Relaxed structures from a DFT study of interstitial H in GeO2 (P3121)

They can include metastable forms and reference structures, such as a clean host or a free molecule. Learned potentials proposed many of the starting structures, and made any amorphous part.

A periodic cell (Ge24HO48, charge +1), relaxed in r2SCAN:
73
Lattice="-4.9875 -8.6387 0 -9.9751 0 0 0 0 -11.3487" pbc="T T T"
Ge -8.664 -6.33 -11.332
Ge -13.459 -6.247 -11.338
O -4.106 -4.656 -10.869
O -1.78 -0.427 -10.863
O -9.198 -4.74 -10.826
O -6.722 -0.357 -10.843
H -6.382 -6.105 -10.069
O -13.75 -7.301 -9.952
O -6.259 -3.012 -9.989
O -8.841 -7.386 -9.925
O -11.275 -3.026 -9.948
Ge -5.091 -4.206 -9.496
Ge -2.832 -0.116 -9.489
Ge -10.235 -4.349 -9.441
Ge -7.753 -0.022 -9.446
O -6.136 -5.703 -9.13
O -11.289 -5.675 -8.965
O -8.795 -1.359 -8.984
O -3.839 -1.442 -8.937
O -6.768 -8.303 -8.127
O -9.207 -3.98 -8.054
O -11.764 -8.29 -8.026
O -4.261 -3.994 -7.976
Ge -6.127 -6.782 -7.582
Ge -8.595 -2.401 -7.566
Ge -11.147 -6.717 -7.542
Ge -3.613 -2.416 -7.47
O -4.466 -6.945 -7.09
O -6.912 -2.611 -7.088
O -9.482 -6.978 -7.036
O -1.926 -2.612 -7.047
O -6.992 -5.913 -6.337
O -11.989 -5.973 -6.179
O -9.405 -1.687 -6.169
O -4.441 -1.717 -6.091
Ge -8.624 -6.208 -5.705
Ge -3.67 -6.243 -5.658
Ge -6.138 -1.926 -5.655
Ge -11.069 -1.908 -5.649
O -4.367 -4.707 -5.168
O -9.241 -4.639 -5.213
O -6.756 -0.346 -5.189
O -1.714 -0.321 -5.191
O -13.822 -7.312 -4.267
O -8.692 -7.221 -4.264
O -11.284 -2.962 -4.252
O -6.357 -2.972 -4.247
Ge -12.759 -8.634 -3.788
Ge -7.687 -8.577 -3.769
Ge -10.234 -4.298 -3.788
Ge -5.304 -4.283 -3.727
O -11.254 -5.661 -3.334
O -8.809 -1.322 -3.284
O -3.766 -1.246 -3.273
O -6.358 -5.561 -3.115
O -11.732 -8.277 -2.39
O -6.67 -8.246 -2.358
O -9.228 -3.961 -2.376
O -4.223 -3.9 -2.392
Ge -11.047 -6.723 -1.948
Ge -8.592 -2.392 -1.898
Ge -3.577 -2.341 -1.903
Ge -6.065 -6.697 -1.799
O -9.362 -6.97 -1.459
O -4.375 -6.883 -1.375
O -6.913 -2.628 -1.412
O -1.917 -2.645 -1.41
O -11.795 -6.038 -0.494
O -9.394 -1.716 -0.473
O -4.41 -1.676 -0.482
O -6.892 -6.196 -0.266
Ge -11.067 -1.976 -0.004
Ge -6.095 -1.907 -0.03

A periodic cell (Ge24HO48, charge -1), relaxed in r2SCAN:
73
Lattice="-4.9875 -8.6387 0 -9.9751 0 0 0 0 -11.3487" pbc="T T T"
Ge -13.597 -6.343 -11.322
Ge -8.682 -6.134 -11.289
Ge -1.056 -1.7 -11.303
O -1.817 -0.129 -10.977
O -4.305 -4.769 -10.91
O -9.341 -4.583 -10.854
O -6.645 -0.332 -10.842
H -11.939 -4.355 -10.48
O -6.299 -3.002 -9.974
O -13.729 -7.367 -9.894
O -8.782 -7.2 -9.876
O -10.973 -2.395 -9.712
Ge -10.677 -4.256 -9.632
Ge -7.726 -8.548 -9.479
Ge -5.273 -4.344 -9.5
Ge -7.627 -0.012 -9.395
O -8.634 -1.384 -9.024
O -3.79 -1.246 -8.996
O -11.254 -5.862 -8.927
O -6.286 -5.667 -8.946
O -9.555 -4.008 -8.163
O -6.688 -8.276 -8.067
O -4.226 -3.93 -8.147
O -11.626 -8.394 -7.96
Ge -8.756 -2.531 -7.697
Ge -3.667 -2.345 -7.622
Ge -10.989 -6.796 -7.506
Ge -6.061 -6.718 -7.545
O -4.38 -6.933 -7.069
O -7.11 -2.857 -7.073
O -9.33 -7.063 -6.968
O -2.057 -2.677 -7.018
O -9.494 -1.718 -6.284
O -4.586 -1.732 -6.254
O -11.827 -6.114 -6.087
O -6.862 -6.036 -6.122
Ge -6.248 -2.048 -5.767
Ge -13.521 -6.269 -5.659
Ge -1.151 -1.956 -5.696
Ge -8.536 -6.262 -5.624
O -6.814 -0.457 -5.264
O -9.189 -4.69 -5.171
O -4.185 -4.7 -5.177
O -1.782 -0.387 -5.189
O -13.756 -7.323 -4.257
O -11.261 -2.998 -4.267
O -6.282 -3.036 -4.294
O -8.737 -7.274 -4.187
Ge -10.218 -4.329 -3.779
Ge -5.204 -4.326 -3.778
Ge -7.744 -0.049 -3.829
Ge -2.741 -0.01 -3.754
O -8.775 -1.391 -3.366
O -11.247 -5.67 -3.292
O -6.242 -5.651 -3.266
O -3.753 -1.361 -3.267
O -11.659 -8.341 -2.466
O -6.715 -8.27 -2.369
O -9.23 -3.95 -2.365
O -4.167 -3.96 -2.39
Ge -11.068 -6.772 -1.919
Ge -8.613 -2.368 -1.899
Ge -6.159 -6.685 -1.831
Ge -3.543 -2.403 -1.85
O -6.936 -2.6 -1.411
O -9.424 -6.962 -1.337
O -4.505 -7.02 -1.339
O -1.888 -2.574 -1.279
O -11.96 -6.129 -0.553
O -9.399 -1.491 -0.598
O -7.012 -5.902 -0.502
O -4.421 -1.733 -0.479
Ge -6.104 -1.922 -0.009

A periodic cell (Ge24HO48, charge +1), relaxed in r2SCAN:
73
Lattice="-4.9875 -8.6387 0 -9.9751 0 0 0 0 -11.3487" pbc="T T T"
Ge -3.659 -6.226 -11.304
Ge -1.111 -1.925 -11.339
Ge -8.566 -6.289 -11.231
O -9.331 -4.765 -10.899
O -4.257 -4.637 -10.855
O -6.781 -0.302 -10.868
O -1.724 -0.347 -10.846
O -6.231 -2.904 -9.955
O -8.766 -7.374 -9.881
O -13.807 -7.277 -9.903
O -11.287 -2.99 -9.946
Ge -12.755 -8.611 -9.431
Ge -10.27 -4.33 -9.445
Ge -5.258 -4.28 -9.441
Ge -2.686 -0.043 -9.394
O -6.303 -5.631 -8.996
O -3.723 -1.392 -8.973
O -8.79 -1.326 -8.968
O -11.299 -5.659 -8.942
O -9.179 -3.975 -8.108
O -11.72 -8.277 -8.043
O -6.67 -8.265 -8.018
O -4.262 -3.971 -8.02
Ge -6.073 -6.667 -7.571
Ge -8.575 -2.404 -7.583
Ge -11.091 -6.713 -7.535
Ge -3.587 -2.42 -7.538
O -9.407 -6.944 -7.074
O -4.403 -6.891 -7.073
O -1.914 -2.669 -7.054
O -6.897 -2.639 -7.106
O -6.905 -5.979 -6.176
O -9.383 -1.744 -6.158
O -4.417 -1.676 -6.171
O -11.889 -6.022 -6.12
Ge -8.576 -6.231 -5.691
Ge -11.054 -1.971 -5.663
Ge -6.092 -1.941 -5.698
Ge -13.571 -6.233 -5.648
O -9.219 -4.67 -5.195
O -6.738 -0.378 -5.199
O -1.665 -0.374 -5.198
O -4.18 -4.658 -5.12
O -13.776 -7.315 -4.257
O -8.729 -7.276 -4.27
O -6.301 -2.985 -4.286
O -11.273 -3.011 -4.245
Ge -7.703 -8.636 -3.842
Ge -10.209 -4.331 -3.78
Ge -5.248 -4.291 -3.763
Ge -7.786 -0.054 -3.825
O -3.777 -1.319 -3.369
O -11.193 -5.715 -3.285
O -6.266 -5.652 -3.306
O -8.819 -1.378 -3.304
O -11.778 -8.333 -2.386
O -6.792 -8.273 -2.361
O -9.218 -4.002 -2.356
O -4.308 -3.881 -2.317
Ge -11.242 -6.751 -1.89
Ge -6.104 -6.718 -1.917
Ge -8.597 -2.419 -1.891
Ge -3.631 -2.309 -1.92
O -4.451 -6.939 -1.367
O -6.923 -2.628 -1.391
O -1.992 -2.596 -1.366
O -9.569 -7.233 -1.183
H -9.55 -8.237 -0.997
O -4.525 -1.378 -0.66
O -6.995 -5.996 -0.559
O -11.959 -5.998 -0.488
O -9.415 -1.725 -0.489
Ge -6.128 -1.858 -0.018

A periodic cell (Ge24HO48, charge +1), relaxed in r2SCAN:
73
Lattice="-4.9875 -8.6387 0 -9.9751 0 0 0 0 -11.3487" pbc="T T T"
O -4.271 -4.711 -10.876
O -9.276 -4.646 -10.915
O -1.774 -0.368 -10.893
O -6.727 -0.349 -10.83
O -6.387 -3.03 -10.002
O -13.802 -7.31 -9.937
O -11.31 -2.976 -9.937
O -8.335 -6.991 -9.834
Ge -10.261 -4.312 -9.478
Ge -5.236 -4.241 -9.502
Ge -12.751 -8.635 -9.439
Ge -7.667 -8.611 -9.445
H -7.118 -5.984 -9.361
O -11.238 -5.694 -8.997
O -8.807 -1.328 -8.968
O -6.261 -5.652 -8.869
O -3.832 -1.198 -8.942
O -6.6 -8.326 -8.057
O -9.193 -3.978 -8.11
O -4.279 -3.881 -8.087
O -11.74 -8.269 -8.037
Ge -11.069 -6.715 -7.562
Ge -8.608 -2.401 -7.578
Ge -3.638 -2.314 -7.566
Ge -6.036 -6.807 -7.409
O -9.392 -6.976 -7.08
O -4.342 -6.874 -7.058
O -6.928 -2.612 -7.099
O -1.971 -2.606 -7.099
O -11.845 -5.972 -6.158
O -9.441 -1.731 -6.173
O -4.458 -1.654 -6.158
O -6.932 -6.033 -6.134
Ge -8.62 -6.278 -5.65
Ge -1.138 -1.956 -5.677
Ge -6.134 -1.912 -5.683
Ge -13.503 -6.195 -5.623
O -9.232 -4.698 -5.194
O -4.203 -4.633 -5.194
O -6.774 -0.35 -5.19
O -1.759 -0.379 -5.185
O -13.759 -7.271 -4.253
O -11.316 -3.031 -4.291
O -6.316 -2.985 -4.293
O -8.801 -7.326 -4.247
Ge -10.251 -4.341 -3.794
Ge -5.254 -4.298 -3.807
Ge -7.772 -0.006 -3.776
Ge -2.768 -0.024 -3.772
O -6.263 -5.675 -3.378
O -11.253 -5.701 -3.292
O -8.842 -1.323 -3.313
O -3.814 -1.348 -3.277
O -11.753 -8.31 -2.36
O -6.752 -8.266 -2.375
O -9.239 -3.973 -2.393
O -4.281 -3.968 -2.37
Ge -6.09 -6.693 -1.952
Ge -11.114 -6.746 -1.878
Ge -8.635 -2.388 -1.918
Ge -3.634 -2.409 -1.877
O -4.444 -6.972 -1.403
O -6.953 -2.598 -1.444
O -1.957 -2.649 -1.402
O -9.471 -7.077 -1.296
O -6.935 -5.904 -0.603
O -11.93 -6.013 -0.493
O -9.434 -1.705 -0.497
O -4.455 -1.748 -0.453
Ge -8.591 -6.176 -0.082
Ge -13.596 -6.281 -0.008
Ge -6.155 -1.917 -0.034
Ge -1.13 -1.946 -0.014

A periodic cell (Ge24HO48, charge -1), relaxed in r2SCAN:
73
Lattice="-4.9875 -8.6387 0 -9.9751 0 0 0 0 -11.3487" pbc="T T T"
Ge -13.529 -6.185 -11.251
Ge -8.653 -6.211 -11.276
Ge -6.183 -1.899 -11.305
O -9.344 -4.647 -10.868
O -4.284 -4.626 -10.863
O -1.843 -0.25 -10.895
O -6.756 -0.318 -10.817
O -13.831 -7.316 -9.941
O -6.362 -2.985 -9.92
O -11.27 -2.752 -9.938
O -8.777 -7.222 -9.827
Ge -10.467 -4.27 -9.522
Ge -7.765 -8.606 -9.416
Ge -12.695 -8.542 -9.355
Ge -5.288 -4.299 -9.448
O -11.751 -5.412 -9.185
O -6.288 -5.658 -8.952
O -8.756 -1.271 -8.954
O -3.838 -1.285 -8.921
O -9.393 -3.92 -8.129
O -6.698 -8.293 -8.045
O -11.672 -8.082 -8.036
O -4.298 -3.93 -8.038
Ge -10.844 -6.425 -7.771
Ge -6.066 -6.722 -7.555
Ge -8.673 -2.408 -7.618
Ge -3.647 -2.379 -7.545
O -4.408 -6.982 -7.068
O -7.016 -2.717 -7.068
O -1.974 -2.579 -7.058
O -9.287 -7.672 -6.439
O -6.932 -6.027 -6.177
O -11.832 -5.95 -6.229
O -9.433 -1.73 -6.159
O -4.506 -1.807 -6.114
H -9.806 -8.287 -5.887
Ge -13.46 -6.252 -5.734
Ge -6.187 -2.078 -5.655
Ge -11.096 -1.959 -5.645
Ge -8.484 -6.421 -5.46
O -9.175 -4.822 -5.174
O -4.25 -4.736 -5.195
O -6.646 -0.455 -5.128
O -1.731 -0.412 -5.059
O -13.711 -7.318 -4.316
O -11.274 -3.081 -4.29
O -6.345 -3.12 -4.24
O -8.53 -7.222 -3.881
Ge -10.218 -4.405 -3.813
Ge -5.238 -4.42 -3.781
Ge -7.727 -0.017 -3.793
Ge -2.635 -0.059 -3.581
O -8.768 -1.371 -3.355
O -11.21 -5.767 -3.312
O -6.243 -5.757 -3.249
O -3.785 -1.334 -3.208
O -11.744 -8.321 -2.35
O -9.251 -3.971 -2.392
O -4.253 -3.996 -2.373
O -6.55 -8.374 -2.22
Ge -11.088 -6.763 -1.857
Ge -8.631 -2.393 -1.919
Ge -6.072 -6.723 -1.776
Ge -3.671 -2.436 -1.828
O -6.975 -2.616 -1.367
O -1.982 -2.613 -1.372
O -9.457 -7.051 -1.261
O -4.395 -6.874 -1.312
O -9.459 -1.6 -0.575
O -6.991 -5.959 -0.474
O -11.905 -5.942 -0.53
O -4.496 -1.725 -0.445
Ge -1.147 -1.791 -0.046

A periodic cell (Ge54HO108, charge +1), relaxed in r2SCAN:
163
Lattice="7.4813 -4.3193 -11.3487 0 8.6387 -11.3487 7.4813 4.3193 11.3487" pbc="T T T"
O 8.045 2.636 -17.524
Ge 6.372 2.407 -17.042
O 5.746 3.974 -16.542
O 6.212 1.367 -15.617
O 3.68 5.631 -15.615
O 8.678 5.65 -15.611
Ge 7.247 0.009 -15.193
Ge 4.755 4.33 -15.132
Ge 9.73 4.324 -15.137
O 8.682 2.985 -14.662
O 6.169 7.281 -14.639
O 11.155 7.322 -14.628
O 8.164 0.372 -13.719
O 5.746 4.653 -13.71
O 10.73 4.684 -13.727
Ge 8.868 1.923 -13.274
Ge 6.372 6.236 -13.23
Ge 11.349 6.256 -13.232
O 3.041 6.011 -12.756
O 8.042 6.001 -12.74
O 5.388 1.417 -12.53
H 5.402 0.42 -12.348
O 7.97 2.636 -11.914
O 5.545 6.915 -11.827
O 10.53 6.944 -11.827
Ge 3.862 6.711 -11.359
Ge 13.843 6.737 -11.35
Ge 11.347 2.385 -11.341
Ge 8.856 6.711 -11.341
Ge 6.405 2.352 -11.228
O 5.637 3.876 -10.901
O 10.695 3.948 -10.868
O 3.246 8.28 -10.862
O 8.226 8.278 -10.853
O 13.214 8.312 -10.869
O 8.234 -0.353 -10.849
O 3.661 5.643 -9.962
O 8.678 -2.979 -9.943
O 6.2 1.268 -9.879
O 11.154 1.327 -9.944
O 8.65 5.643 -9.946
O 13.635 5.689 -9.941
Ge 4.683 4.314 -9.454
Ge 9.705 4.324 -9.455
Ge 2.241 8.646 -9.455
Ge 7.208 8.641 -9.454
Ge 12.21 8.658 -9.46
Ge 7.28 -0.053 -9.395
O 6.225 -1.385 -8.969
O 3.674 2.962 -8.97
O 8.668 2.978 -8.973
O 1.194 7.316 -8.976
O 6.168 7.304 -8.976
O 11.146 7.344 -8.97
O 5.744 4.67 -8.094
O 10.719 4.703 -8.061
O 3.25 9.005 -8.052
O 8.219 9.002 -8.051
O 8.274 0.348 -8.007
O 13.212 8.98 -8.042
Ge 3.882 1.911 -7.561
Ge 8.875 1.942 -7.551
Ge 6.361 6.242 -7.58
Ge 1.386 6.258 -7.576
Ge 11.343 6.275 -7.572
Ge 6.373 -2.422 -7.539
O 8.049 -2.641 -7.059
O 5.558 1.68 -7.079
O 10.551 1.71 -7.081
O 3.057 6.009 -7.086
O 8.033 6.002 -7.084
O 13.015 6.023 -7.077
O 5.538 -1.703 -6.161
O 10.541 -1.689 -6.155
O 3.067 2.609 -6.162
O 8.042 2.628 -6.156
O 13.042 2.641 -6.167
O 5.548 6.926 -6.171
O 10.522 6.95 -6.16
Ge 3.863 -1.944 -5.673
Ge 8.87 -1.931 -5.664
Ge 1.391 2.375 -5.688
Ge 6.368 2.372 -5.668
Ge 11.373 2.393 -5.676
Ge 3.873 6.703 -5.68
Ge 8.844 6.71 -5.684
O 3.238 -0.376 -5.181
O 8.224 -0.37 -5.178
O 5.734 3.943 -5.192
O 0.793 3.969 -5.22
O 10.717 3.956 -5.193
O 3.252 8.275 -5.192
O 8.221 8.275 -5.183
O 1.189 1.336 -4.274
O 6.167 1.313 -4.269
O 11.159 1.351 -4.267
O 3.676 5.646 -4.278
O 8.665 5.654 -4.271
O 6.168 9.977 -4.263
Ge 2.222 -0.005 -3.784
Ge 7.206 -0.02 -3.78
Ge 12.19 0.018 -3.762
Ge 4.719 4.313 -3.794
Ge 9.662 4.28 -3.822
Ge 7.206 8.643 -3.783
O 13.672 3.006 -3.366
O 3.673 2.987 -3.299
O 8.633 2.958 -3.303
O 6.164 7.309 -3.302
O 11.256 7.258 -3.291
O 8.654 11.629 -3.295
O 8.214 0.342 -2.372
O 3.224 0.363 -2.377
O 10.668 4.643 -2.391
O 5.724 4.679 -2.388
O 8.226 8.999 -2.384
O 13.147 0.438 -2.328
Ge 3.873 1.927 -1.901
Ge 8.832 1.914 -1.888
Ge 13.821 2.006 -1.922
Ge 6.346 6.25 -1.904
Ge 11.199 6.225 -1.894
Ge 8.846 10.572 -1.893
O 0.495 1.725 -1.366
O 5.542 1.691 -1.401
O 10.511 1.695 -1.395
O 3.035 6.002 -1.39
O 8.022 6.02 -1.398
O 5.546 10.358 -1.403
O 12.919 2.933 -0.665
O 3.047 2.629 -0.504
O 8.028 2.624 -0.488
O 5.533 6.944 -0.497
O 10.478 6.964 -0.489
O 8.037 11.278 -0.49
Ge 1.386 2.393 0.004
Ge 6.354 2.388 0.005
Ge 11.317 2.446 -0.021
Ge 8.793 6.721 0.024
O 5.727 3.959 0.489
O 10.673 4.006 0.479
O 8.193 8.3 0.492
O 6.165 1.332 1.407
O 11.238 1.407 1.396
O 8.631 5.668 1.426
Ge 4.721 4.319 1.896
Ge 9.675 4.335 1.909
Ge 7.186 8.672 1.9
O 3.678 2.99 2.385
O 8.659 2.984 2.383
O 6.16 7.326 2.378
O 5.734 4.693 3.295
O 10.719 4.671 3.291
O 8.219 9.015 3.289
Ge 3.876 1.936 3.789
Ge 8.844 1.932 3.794
Ge 6.368 6.261 3.773
O 5.549 1.712 4.283
O 10.521 1.686 4.274
O 8.043 6.013 4.261
O 8.034 2.636 5.195
Ge 6.36 2.405 5.691
O 5.743 3.975 6.203

A periodic cell (Ge54HO108, charge -1), relaxed in r2SCAN:
163
Lattice="7.4813 -4.3193 -11.3487 0 8.6387 -11.3487 7.4813 4.3193 11.3487" pbc="T T T"
O 8.059 2.605 -17.501
Ge 6.382 2.372 -17.023
O 5.75 3.943 -16.541
O 6.2 1.326 -15.612
O 3.687 5.638 -15.64
O 8.648 5.631 -15.62
Ge 7.243 -0.012 -15.133
Ge 4.733 4.312 -15.146
Ge 9.712 4.317 -15.127
O 6.171 7.295 -14.663
O 11.14 7.316 -14.66
O 8.687 2.989 -14.602
O 8.302 0.356 -13.764
O 10.752 4.704 -13.756
O 5.736 4.678 -13.739
Ge 6.361 6.251 -13.251
Ge 8.902 1.921 -13.208
Ge 11.338 6.281 -13.239
O 5.528 1.674 -12.785
O 3.051 6.011 -12.753
O 8.034 6.027 -12.751
O 10.504 7.021 -11.869
O 8.014 2.588 -11.834
O 5.537 6.939 -11.85
Ge 6.333 2.371 -11.376
Ge 8.841 6.755 -11.353
Ge 11.394 2.618 -11.321
Ge 3.865 6.712 -11.35
O 10.613 4.183 -11
O 8.109 -0.447 -10.936
O 5.705 3.939 -10.883
O 8.194 8.324 -10.892
O 13.227 8.276 -10.858
O 3.24 8.276 -10.847
O 6.122 1.311 -9.98
O 3.677 5.651 -9.951
O 8.653 -3.03 -9.923
O 13.693 5.642 -9.939
O 8.64 5.74 -9.919
O 11.458 1.937 -9.725
Ge 7.168 -0.022 -9.506
Ge 4.71 4.311 -9.47
Ge 9.697 4.385 -9.498
Ge 12.21 8.646 -9.463
Ge 7.191 8.685 -9.481
Ge 2.263 8.639 -9.413
O 6.145 -1.345 -8.965
O 3.655 2.99 -8.989
O 8.633 3.064 -9.01
O 1.207 7.299 -8.96
O 6.155 7.343 -8.985
O 11.178 7.309 -8.977
O 8.198 0.402 -8.14
O 5.738 4.694 -8.086
O 10.719 4.693 -8.088
O 8.228 8.995 -8.078
O 13.218 9.002 -8.055
O 3.256 8.899 -7.978
Ge 6.377 -2.392 -7.563
Ge 3.793 1.913 -7.595
Ge 8.788 1.98 -7.625
Ge 1.407 6.245 -7.561
Ge 11.361 6.248 -7.576
Ge 6.356 6.27 -7.598
O 8.053 -2.613 -7.08
O 10.408 1.649 -7.055
O 5.46 1.677 -7.089
O 3.07 5.972 -7.057
O 8.027 6.026 -7.097
O 13.032 6.012 -7.076
O 5.587 10.217 -6.998
O 12.944 2.626 -6.301
O 5.547 -1.704 -6.165
O 2.901 2.569 -6.23
O 7.945 2.658 -6.227
O 5.547 6.931 -6.172
O 10.531 6.943 -6.181
O 10.576 -1.778 -6.106
Ge 1.223 2.295 -5.757
Ge 3.868 -1.946 -5.697
Ge 8.887 -1.946 -5.668
Ge 6.292 2.383 -5.704
Ge 11.307 2.382 -5.731
Ge 3.878 6.698 -5.666
Ge 8.853 6.716 -5.698
O 3.223 -0.381 -5.224
O 8.239 -0.376 -5.193
O 0.677 3.888 -5.231
O 5.653 3.942 -5.205
O 10.672 3.947 -5.223
O 3.223 8.257 -5.189
O 8.244 8.294 -5.208
O 6.145 1.307 -4.311
O 11.166 1.35 -4.301
O 8.657 5.661 -4.295
O 3.667 5.664 -4.245
O 6.216 10.004 -4.22
Ge 2.207 -0.025 -3.823
Ge 7.205 -0.006 -3.808
Ge 12.181 0 -3.82
Ge 4.693 4.315 -3.769
Ge 9.674 4.307 -3.813
Ge 7.236 8.637 -3.797
O 6.198 7.285 -3.377
O 3.675 2.962 -3.305
O 8.618 2.992 -3.311
O 13.666 2.993 -3.286
O 11.165 7.301 -3.322
O 8.667 11.592 -3.313
O 3.254 0.313 -2.441
O 8.172 0.385 -2.387
O 13.165 0.356 -2.398
O 5.721 4.703 -2.388
O 10.697 4.667 -2.418
O 8.244 8.976 -2.384
Ge 3.869 1.878 -1.921
Ge 13.817 1.91 -1.9
Ge 8.763 1.964 -1.874
Ge 11.336 6.231 -1.927
Ge 6.337 6.287 -1.921
Ge 8.858 10.553 -1.898
O 0.509 1.609 -1.395
O 5.527 1.702 -1.375
O 10.441 1.693 -1.407
O 8.008 6.028 -1.423
O 5.524 10.354 -1.389
O 3.076 6.063 -1.292
O 5.544 7.157 -0.617
O 2.993 2.517 -0.54
O 12.972 2.607 -0.515
O 7.952 2.698 -0.493
O 10.523 6.921 -0.524
O 8.038 11.256 -0.504
Ge 1.34 2.312 -0.002
Ge 11.302 2.367 -0.026
Ge 6.267 2.499 0.04
Ge 8.844 6.716 -0.03
Ge 6.371 11.021 0.008
O 10.683 3.94 0.458
O 5.615 4.046 0.49
O 8.293 8.309 0.472
H 3.007 4.305 0.856
O 11.147 1.318 1.388
O 6.158 1.383 1.415
O 8.652 5.655 1.369
Ge 4.279 4.393 1.708
Ge 9.662 4.305 1.85
Ge 7.281 8.638 1.888
O 6.297 7.273 2.305
O 3.688 2.789 2.403
O 8.641 2.966 2.357
O 5.41 4.643 3.174
O 10.676 4.66 3.249
O 8.273 8.995 3.299
Ge 6.199 6.127 3.64
Ge 3.925 1.85 3.825
Ge 8.853 1.923 3.769
O 10.532 1.681 4.247
O 7.857 5.849 4.252
O 8.061 2.621 5.186
Ge 6.39 2.381 5.693
O 5.739 3.953 6.146
O 8.621 5.605 7.048

A periodic cell (Ge24HO48, charge +1), relaxed in r2SCAN:
73
Lattice="-4.9875 -8.6387 0 -9.9751 0 0 0 0 -11.3487" pbc="T T T"
Ge -13.569 -6.253 -11.347
O -1.902 -0.452 -11.102
O -4.245 -4.681 -10.899
O -9.291 -4.629 -10.879
O -6.753 -0.368 -10.898
O -13.783 -7.324 -9.966
O -8.764 -7.271 -9.998
O -6.314 -2.996 -9.967
O -11.324 -2.987 -9.92
Ge -7.746 -8.635 -9.574
Ge -5.234 -4.295 -9.476
Ge -7.75 -0.02 -9.478
Ge -10.267 -4.322 -9.432
O -11.271 -5.692 -8.995
O -6.268 -5.628 -8.986
O -8.786 -1.363 -9.011
O -3.786 -1.305 -9.018
O -6.624 -8.312 -8.253
O -11.716 -8.313 -8.082
O -4.189 -3.924 -8.104
O -9.248 -3.966 -8.042
Ge -6.055 -6.753 -7.648
Ge -11.079 -6.75 -7.588
Ge -8.579 -2.398 -7.594
Ge -3.579 -2.35 -7.605
O -9.403 -7.009 -7.109
O -4.391 -6.998 -7.132
O -6.898 -2.635 -7.127
O -1.908 -2.569 -7.101
O -6.889 -6.149 -6.208
O -11.889 -6.039 -6.191
O -9.374 -1.699 -6.176
O -4.407 -1.674 -6.191
Ge -13.566 -6.293 -5.723
Ge -8.568 -6.315 -5.721
Ge -11.038 -1.962 -5.678
Ge -6.091 -1.921 -5.731
O -4.244 -4.716 -5.273
O -9.165 -4.746 -5.205
O -6.722 -0.366 -5.206
O -1.651 -0.397 -5.082
O -8.772 -7.36 -4.29
O -13.773 -7.319 -4.298
O -11.254 -3.054 -4.313
O -6.286 -2.991 -4.332
Ge -5.269 -4.348 -3.899
Ge -10.209 -4.384 -3.827
Ge -2.814 -0.085 -3.816
Ge -7.753 -0.023 -3.813
O -6.316 -5.697 -3.395
O -11.265 -5.705 -3.347
O -3.8 -1.406 -3.264
O -8.812 -1.342 -3.321
O -11.742 -8.308 -2.394
O -4.314 -4.063 -2.431
O -9.216 -4 -2.413
O -6.846 -8.194 -2.276
Ge -11.104 -6.74 -1.927
Ge -6.08 -6.536 -1.886
Ge -3.663 -2.527 -1.888
Ge -8.61 -2.419 -1.935
O -1.967 -2.724 -1.453
H -7.066 -8.618 -1.351
O -4.462 -6.951 -1.392
O -9.425 -6.946 -1.422
O -6.942 -2.647 -1.431
O -11.914 -6.015 -0.533
O -6.963 -5.935 -0.503
O -4.456 -1.763 -0.517
O -9.468 -1.73 -0.545
Ge -8.652 -6.181 -0.032
Ge -11.115 -2.053 -0.041
Ge -6.14 -1.946 -0.023

A periodic cell (Ge24HO48, charge -1), relaxed in r2SCAN:
73
Lattice="-4.9875 -8.6387 0 -9.9751 0 0 0 0 -11.3487" pbc="T T T"
Ge -8.588 -6.365 -11.336
Ge -3.576 -6.133 -11.295
Ge -11.091 -1.944 -11.347
Ge -6.103 -1.751 -11.271
O -6.832 -0.17 -10.956
O -9.192 -4.768 -10.886
H -6.445 -4.412 -10.926
O -1.7 -0.368 -10.846
O -4.005 -4.55 -10.733
O -11.231 -3.019 -9.959
O -8.783 -7.387 -9.914
O -13.799 -7.233 -9.918
Ge -5.531 -4.239 -9.713
O -6.096 -2.454 -9.668
Ge -12.748 -8.567 -9.465
Ge -10.21 -4.368 -9.498
Ge -2.672 -0.017 -9.404
O -11.24 -5.69 -8.968
O -3.677 -1.375 -8.985
O -8.798 -1.269 -8.97
O -6.387 -5.667 -8.938
O -4.516 -4.002 -8.159
O -11.71 -8.276 -8.058
O -9.203 -3.956 -8.112
O -6.638 -8.289 -8.021
Ge -3.733 -2.533 -7.661
Ge -6.051 -6.674 -7.57
Ge -8.631 -2.372 -7.601
Ge -11.057 -6.724 -7.549
O -4.383 -6.948 -7.052
O -2.072 -2.832 -7.081
O -9.385 -6.958 -7.049
O -7.022 -2.695 -6.995
O -9.539 -1.737 -6.229
O -4.476 -1.742 -6.241
O -6.858 -6.085 -6.094
O -11.872 -6.028 -6.14
Ge -1.229 -2.042 -5.753
Ge -8.543 -6.277 -5.651
Ge -13.555 -6.242 -5.66
Ge -6.12 -1.962 -5.68
O -1.843 -0.464 -5.273
O -9.183 -4.707 -5.171
O -6.749 -0.384 -5.204
O -4.196 -4.675 -5.14
O -13.756 -7.303 -4.254
O -11.277 -3.034 -4.286
O -8.747 -7.327 -4.241
O -6.273 -2.988 -4.241
Ge -10.204 -4.33 -3.779
Ge -5.236 -4.323 -3.753
Ge -2.731 -0.053 -3.812
Ge -7.735 -0.011 -3.788
O -11.23 -5.673 -3.286
O -6.27 -5.662 -3.268
O -8.752 -1.356 -3.293
O -3.786 -1.36 -3.3
O -6.582 -8.357 -2.496
O -11.699 -8.292 -2.402
O -9.187 -3.952 -2.381
O -4.27 -3.943 -2.326
Ge -6.029 -6.785 -1.92
Ge -11.086 -6.73 -1.874
Ge -8.555 -2.389 -1.869
Ge -3.645 -2.368 -1.851
O -9.421 -7.028 -1.395
O -4.363 -6.879 -1.371
O -1.965 -2.622 -1.388
O -6.904 -2.572 -1.294
O -6.925 -6.249 -0.514
O -11.871 -5.985 -0.489
O -9.423 -1.705 -0.498
O -4.451 -1.546 -0.526
